Computed properties of Cs2CuMnI2Cl4 (Fmmm)

Cs2CuMnI2Cl4 was modelled from Cs2CuMnCl6 (I4/mmm) by replacing 33.3% of the Cl by I in an ordered pattern.

The geometry is from r2SCAN (our DFT code, 500 eV cutoff) under symmetry constraints. Single-point runs followed with the hybrid HSE06 (our DFT code).

Computing times, on virtual CPUs of a shared AMD EPYC server
Method | k-points | One run
r2SCAN (our DFT code) | 5×5×5 | 1.9 min on 2 CPUs
r2SCAN (VASP) | 5×5×5 | not given
TM (VASP) | 5×5×5 | not given
r2SCAN+rVV10 (our DFT code) | 5×5×5 | 66 s on 2 CPUs
HSE06 (our DFT code) | 3×3×3 | 96 s on 2 CPUs
M06-SX (VASP) | 3×3×3 | not given
HSE06 (VASP) | 3×3×3 | not given
PBEsol+DMFT (w2dynamics) | 6×6×6 | not given
One run is the wall time to compute the 10-atom cell from scratch, at fixed geometry with those k-points, plus any analysis of its bands, orbitals and charges, which differs between methods. DMFT's k-points and times are for primitive cells, which can have fewer atoms, and one run covers its bands and all the iterations of its loop.

A machine-learned potential finds that this structure, once disturbed, distorts and gains at least 14 meV per atom. Spin-orbit coupling is left out of the properties listed below, though the crystal holds I. The formation energy's elemental references include the I2 molecule and antiferromagnetic fcc Mn. Bulk Cs2CuMnI2Cl4 was computed with parallel spins. At its relaxed geometry under PBEsol, the lower of two antiparallel starts ends within 15 meV per magnetic atom, so the true order is left open.

Band gap (eV): r2SCAN gives 0.47, HSE06 gives 1.35
Formation energy (eV/atom): r2SCAN gives −1.483
Spin moment per atom (μB): r2SCAN gives 0.40, HSE06 gives 0.40
Volume per atom (Å³): r2SCAN gives 31.91

In r2SCAN the valence edge is mainly Mn d and Cl p; the conduction edge is mainly Cu d and I p. The hybrid M06-SX in the program VASP disagrees on the band gap, giving 1.86 eV. PBEsol in our DFT code disagrees on the band gap, giving 0.00 eV. The machine-learned potential SevenNet-0 has no result, as it relaxes the crystal to another structure. Dynamical mean-field theory (PBEsol+DMFT in w2dynamics; U = 6.8 eV and J = 0.76 eV on Mn d; a static U of 4 eV on Cl p and 3 eV on I p) describes the paramagnet at 600 K. Such results depend on U and J, and some true Mott insulators stay metals. The paramagnet is a metal whose carriers scatter off the localised d electrons of Mn, so no mass enhancement is given. It has unscreened d moments of up to 4.7 μB.

At 0 K, PBEsol in our DFT code finds it unstable, with imaginary vibration at the zone centre (down to 27i cm⁻¹).

data_Cs2CuMnI2Cl4
_symmetry_space_group_name_H-M 'Fmmm'
_symmetry_Int_Tables_number 69
_cell_length_a 9.895
_cell_length_b 11.155
_cell_length_c 11.564
_cell_angle_alpha 90
_cell_angle_beta 90
_cell_angle_gamma 90
loop_
_atom_site_label
_atom_site_fract_x
_atom_site_fract_y
_atom_site_fract_z
Cl1 0.2288 0 0
Cl2 0 0 0.2978
I1 0 0.2398 0
Mn1 0 0 0.5
Cu1 0 0 0
Cs1 0.25 0.25 0.25